Relaxed structures: Ba2TiRuO6

In Ba2TiRuO6, every Ru atom was replaced by Sn or Pb. Each began in the structure of Ba2TiRuO6, and the atoms and the lattice relaxed within its symmetry.

Ba2TiRuO6 (P4/mmm), relaxed in r2SCAN (our DFT code):
{"group": "P4/mmm", "cell": {"a": 3.979, "c": 8.038}, "sites": [["Ba", "2g", 0, 0, 0.2509], ["O", "2e", 0, 0.5, 0.5], ["O", "2f", 0, 0.5, 0], ["O", "2h", 0.5, 0.5, 0.2541], ["Ru", "1c", 0.5, 0.5, 0], ["Ti", "1d", 0.5, 0.5, 0.5]]}

Ba2TiRuO6 (P4/mmm), relaxed in PBEsol (our DFT code):
{"group": "P4/mmm", "cell": {"a": 3.953, "c": 7.971}, "sites": [["Ba", "2g", 0, 0, 0.2511], ["O", "2e", 0, 0.5, 0.5], ["O", "2f", 0, 0.5, 0], ["O", "2h", 0.5, 0.5, 0.2534], ["Ru", "1c", 0.5, 0.5, 0], ["Ti", "1d", 0.5, 0.5, 0.5]]}

Ba2TiRuO6 (P4/mmm), relaxed in optPBE-vdW (VASP):
{"group": "P4/mmm", "cell": {"a": 4.017, "c": 8.106}, "sites": [["Ba", "2g", 0, 0, 0.2514], ["O", "2e", 0, 0.5, 0.5], ["O", "2f", 0, 0.5, 0], ["O", "2h", 0.5, 0.5, 0.2542], ["Ru", "1c", 0.5, 0.5, 0], ["Ti", "1d", 0.5, 0.5, 0.5]]}

Ba2TiSnO6 (P4/mmm), unstable to distortion according to a learned potential, relaxed in r2SCAN (our DFT code):
{"group": "P4/mmm", "cell": {"a": 4.07, "c": 8.106}, "sites": [["Ba", "2g", 0, 0, 0.2573], ["O", "2e", 0, 0.5, 0.5], ["O", "2f", 0, 0.5, 0], ["O", "2h", 0.5, 0.5, 0.2589], ["Sn", "1c", 0.5, 0.5, 0], ["Ti", "1d", 0.5, 0.5, 0.5]]}

Ba2TiSnO6 (P4/mmm), unstable to distortion according to a learned potential, relaxed in optPBE-vdW (VASP):
{"group": "P4/mmm", "cell": {"a": 4.114, "c": 8.189}, "sites": [["Ba", "2g", 0, 0, 0.2579], ["O", "2e", 0, 0.5, 0.5], ["O", "2f", 0, 0.5, 0], ["O", "2h", 0.5, 0.5, 0.2597], ["Sn", "1c", 0.5, 0.5, 0], ["Ti", "1d", 0.5, 0.5, 0.5]]}

Ba2TiPbO6 (P4/mmm), unstable to distortion according to a learned potential, relaxed in r2SCAN (our DFT code):
{"group": "P4/mmm", "cell": {"a": 4.153, "c": 8.26}, "sites": [["Ba", "2g", 0, 0, 0.2634], ["O", "2e", 0, 0.5, 0.5], ["O", "2f", 0, 0.5, 0], ["O", "2h", 0.5, 0.5, 0.2679], ["Pb", "1c", 0.5, 0.5, 0], ["Ti", "1d", 0.5, 0.5, 0.5]]}

Ba2TiPbO6 (P4/mmm), unstable to distortion according to a learned potential, relaxed in optPBE-vdW (VASP):
{"group": "P4/mmm", "cell": {"a": 4.203, "c": 8.356}, "sites": [["Ba", "2g", 0, 0, 0.2641], ["O", "2e", 0, 0.5, 0.5], ["O", "2f", 0, 0.5, 0], ["O", "2h", 0.5, 0.5, 0.269], ["Pb", "1c", 0.5, 0.5, 0], ["Ti", "1d", 0.5, 0.5, 0.5]]}

Ba2TiPbO6 (P4/mmm), held on the lattice of Ba2TiRuO6, relaxed in r2SCAN (our DFT code):
{"group": "P4/mmm", "cell": {"a": 3.979, "c": 8.038}, "sites": [["Ba", "2g", 0, 0, 0.2608], ["O", "2e", 0, 0.5, 0.5], ["O", "2f", 0, 0.5, 0], ["O", "2h", 0.5, 0.5, 0.2659], ["Pb", "1c", 0.5, 0.5, 0], ["Ti", "1d", 0.5, 0.5, 0.5]]}

Ba2TiPbO6 (P4/mmm), held on the lattice of Ba2TiRuO6, relaxed in PBEsol (our DFT code):
{"group": "P4/mmm", "cell": {"a": 3.953, "c": 7.971}, "sites": [["Ba", "2g", 0, 0, 0.2612], ["O", "2e", 0, 0.5, 0.5], ["O", "2f", 0, 0.5, 0], ["O", "2h", 0.5, 0.5, 0.2661], ["Pb", "1c", 0.5, 0.5, 0], ["Ti", "1d", 0.5, 0.5, 0.5]]}

Ba2TiPbO6 (P4/mmm), held on the lattice of Ba2TiRuO6, relaxed in optPBE-vdW (VASP):
{"group": "P4/mmm", "cell": {"a": 4.017, "c": 8.105}, "sites": [["Ba", "2g", 0, 0, 0.2613], ["O", "2e", 0, 0.5, 0.5], ["O", "2f", 0, 0.5, 0], ["O", "2h", 0.5, 0.5, 0.2663], ["Pb", "1c", 0.5, 0.5, 0], ["Ti", "1d", 0.5, 0.5, 0.5]]}
